Magnetic moments of La3Co4In2Sn2 (Immm)

The starting structure is that of Sm3Ag4Sn4 (Immm), with Ag replaced by Co, the Sn on one of its sites replaced by In, and Sm replaced by La.

Method
VASP relaxed the atoms and the lattice in PBE, with PBE PAW potentials (Co, In_d, Sn_d, La), a 520 eV cutoff, Gaussian smearing of 0.1 eV and 6×6×6 k-points along the computed cell's own vectors. The spins are collinear and spin–orbit coupling is left out, so no moment has an orbital part. An atom's moment is the part within a sphere round it, so the atoms' moments needn't add up to the cell's. In a test, such moments on V to Ni lay typically 0.2 to 0.4 μB from measured ordered moments. In a test, a search of spin orders like the one below ended with antiparallel spins for three in four known antiferromagnets, and with parallel ones for seven in eight ferromagnets.

Computing times, on virtual CPUs of a shared server
Method | k-points | Work | Runs | Total CPU time
PBE (VASP) | 6×6×6 | 1 cell of 11 atoms, relaxed | 9 | 40 h
A total includes any relaxation, mostly from another method's geometry, and further runs for band edges, spin states, other properties or references, whose cells and meshes can differ.

The PBE formation energy is against the pure elements, each relaxed by the same method, and has no fitted corrections. In a test on known compounds, such values lay typically 0.05 eV per atom from measured enthalpies, and over 0.18 in one case of ten. It doesn't show whether the crystal is stable against other compounds.

Structure
The crystal is orthorhombic (Immm). Its 11-atom cell in POSCAR format:
La3Co4In2Sn2
1.0
-4.7803 0 0
0 7.0007 0
2.3901 -3.5004 -7.4099
Co In Sn La
4 2 2 3
Direct
0.6678 0.0057 0.3357
0.3322 0.9943 0.6643
0.6678 0.33 0.3357
0.3322 0.67 0.6643
0.7815 0.7815 0.563
0.2185 0.2185 0.437
0.5 0.7026 0
0.5 0.2974 0
0.1362 0.6362 0.2725
0.8638 0.3638 0.7275
0 0 0

Spin moments in μB, in the same order of atoms:
PBE: 1.45 1.45 1.45 1.45 −0.04 −0.04 0.03 0.03 −0.05 −0.05 0.00

Results
Net spin moment of the 11-atom cell: PBE gives 5.52 μB
Formation energy: PBE gives −0.223 eV/atom
Volume: PBE gives 22.54 Å³ per atom

In PBE the state given has parallel spins, and no gap or one of under 0.1 eV. Its spins started with sizes of 2.5 μB on Co. The crystal was first relaxed from a start with parallel spins, and two other patterns of signs were then tried at that geometry. The first state is the one given. The nearest other had antiparallel spins that cancel, and lay 31 meV per atom of Co above it. An order that wasn't tried may lie lower. The relaxation kept the symmetry of the atoms and their starting spins. Any distortions of under 0.02 Å were then averaged out.